Relaxed structures: Ti2TaNbN4

In Ti2TaNbN4, every Nb atom was replaced by Zr or W. Each began in the structure of Ti2TaNbN4, and the atoms and the lattice relaxed within its symmetry.

Ti2TaNbN4 (I4/mmm), relaxed in mBEEF (VASP):
{"group": "I4/mmm", "cell": {"a": 4.317, "c": 8.599}, "sites": [["N", "4c", 0, 0.5, 0], ["N", "4e", 0, 0, 0.2525], ["Nb", "2a", 0, 0, 0], ["Ta", "2b", 0, 0, 0.5], ["Ti", "4d", 0, 0.5, 0.25]]}

Ti2TaNbN4 (I4/mmm), relaxed in HISS+SOC (our DFT code):
{"group": "I4/mmm", "cell": {"a": 4.295, "c": 8.56}, "sites": [["N", "4c", 0, 0.5, 0], ["N", "4e", 0, 0, 0.2524], ["Nb", "2a", 0, 0, 0], ["Ta", "2b", 0, 0, 0.5], ["Ti", "4d", 0, 0.5, 0.25]]}

Ti2TaNbN4 (I4/mmm), relaxed in BLYP (SIESTA):
{"group": "I4/mmm", "cell": {"a": 4.411, "c": 8.777}, "sites": [["N", "4c", 0, 0.5, 0], ["N", "4e", 0, 0, 0.253], ["Nb", "2a", 0, 0, 0], ["Ta", "2b", 0, 0, 0.5], ["Ti", "4d", 0, 0.5, 0.25]]}

Ti2TaZrN4 (I4/mmm), relaxed in r2SCAN (our DFT code):
{"group": "I4/mmm", "cell": {"a": 4.383, "c": 8.734}, "sites": [["N", "4c", 0, 0.5, 0], ["N", "4e", 0, 0, 0.254], ["Ta", "2b", 0, 0, 0.5], ["Ti", "4d", 0, 0.5, 0.25], ["Zr", "2a", 0, 0, 0]]}

Ti2TaZrN4 (I4/mmm), relaxed in mBEEF (VASP):
{"group": "I4/mmm", "cell": {"a": 4.368, "c": 8.709}, "sites": [["N", "4c", 0, 0.5, 0], ["N", "4e", 0, 0, 0.2538], ["Ta", "2b", 0, 0, 0.5], ["Ti", "4d", 0, 0.5, 0.25], ["Zr", "2a", 0, 0, 0]]}

Ti2TaZrN4 (I4/mmm), relaxed in HSE06 (our DFT code):
{"group": "I4/mmm", "cell": {"a": 4.362, "c": 8.684}, "sites": [["N", "4c", 0, 0.5, 0], ["N", "4e", 0, 0, 0.2533], ["Ta", "2b", 0, 0, 0.5], ["Ti", "4d", 0, 0.5, 0.25], ["Zr", "2a", 0, 0, 0]]}

Ti2TaZrN4 (I4/mmm), relaxed in HISS+SOC (our DFT code):
{"group": "I4/mmm", "cell": {"a": 4.35, "c": 8.657}, "sites": [["N", "4c", 0, 0.5, 0], ["N", "4e", 0, 0, 0.2534], ["Ta", "2b", 0, 0, 0.5], ["Ti", "4d", 0, 0.5, 0.25], ["Zr", "2a", 0, 0, 0]]}

Ti2TaZrN4 (I4/mmm), relaxed in BLYP (SIESTA):
{"group": "I4/mmm", "cell": {"a": 4.458, "c": 8.881}, "sites": [["N", "4c", 0, 0.5, 0], ["N", "4e", 0, 0, 0.2541], ["Ta", "2b", 0, 0, 0.5], ["Ti", "4d", 0, 0.5, 0.25], ["Zr", "2a", 0, 0, 0]]}

Ti2TaWN4 (I4/mmm), unstable to distortion according to a learned potential, relaxed in r2SCAN (our DFT code):
{"group": "I4/mmm", "cell": {"a": 4.309, "c": 8.567}, "sites": [["N", "4c", 0, 0.5, 0], ["N", "4e", 0, 0, 0.2504], ["Ta", "2b", 0, 0, 0.5], ["Ti", "4d", 0, 0.5, 0.25], ["W", "2a", 0, 0, 0]]}

Ti2TaWN4 (I4/mmm), unstable to distortion according to a learned potential, relaxed in HSE06 (our DFT code):
{"group": "I4/mmm", "cell": {"a": 4.289, "c": 8.521}, "sites": [["N", "4c", 0, 0.5, 0], ["N", "4e", 0, 0, 0.2501], ["Ta", "2b", 0, 0, 0.5], ["Ti", "4d", 0, 0.5, 0.25], ["W", "2a", 0, 0, 0]]}

Ti2TaWN4 (I4/mmm), unstable to distortion according to a learned potential, relaxed in HISS+SOC (our DFT code):
{"group": "I4/mmm", "cell": {"a": 4.276, "c": 8.496}, "sites": [["N", "4c", 0, 0.5, 0], ["N", "4e", 0, 0, 0.2505], ["Ta", "2b", 0, 0, 0.5], ["Ti", "4d", 0, 0.5, 0.25], ["W", "2a", 0, 0, 0]]}

Ti2TaZrN4 (I4/mmm), held on the lattice of Ti2TaNbN4, relaxed in PBEsol (our DFT code):
{"group": "I4/mmm", "cell": {"a": 4.307, "c": 8.577}, "sites": [["N", "4c", 0, 0.5, 0], ["N", "4e", 0, 0, 0.2536], ["Ta", "2b", 0, 0, 0.5], ["Ti", "4d", 0, 0.5, 0.25], ["Zr", "2a", 0, 0, 0]]}

Ti2TaZrN4 (I4/mmm), held on the lattice of Ti2TaNbN4, relaxed in r2SCAN (our DFT code):
{"group": "I4/mmm", "cell": {"a": 4.334, "c": 8.629}, "sites": [["N", "4c", 0, 0.5, 0], ["N", "4e", 0, 0, 0.2538], ["Ta", "2b", 0, 0, 0.5], ["Ti", "4d", 0, 0.5, 0.25], ["Zr", "2a", 0, 0, 0]]}

Ti2TaZrN4 (I4/mmm), held on the lattice of Ti2TaNbN4, relaxed in HSE06 (our DFT code):
{"group": "I4/mmm", "cell": {"a": 4.308, "c": 8.586}, "sites": [["N", "4c", 0, 0.5, 0], ["N", "4e", 0, 0, 0.2531], ["Ta", "2b", 0, 0, 0.5], ["Ti", "4d", 0, 0.5, 0.25], ["Zr", "2a", 0, 0, 0]]}

Ti2TaZrN4 (I4/mmm), held on the lattice of Ti2TaNbN4, relaxed in HISS+SOC (our DFT code):
{"group": "I4/mmm", "cell": {"a": 4.295, "c": 8.561}, "sites": [["N", "4c", 0, 0.5, 0], ["N", "4e", 0, 0, 0.2532], ["Ta", "2b", 0, 0, 0.5], ["Ti", "4d", 0, 0.5, 0.25], ["Zr", "2a", 0, 0, 0]]}
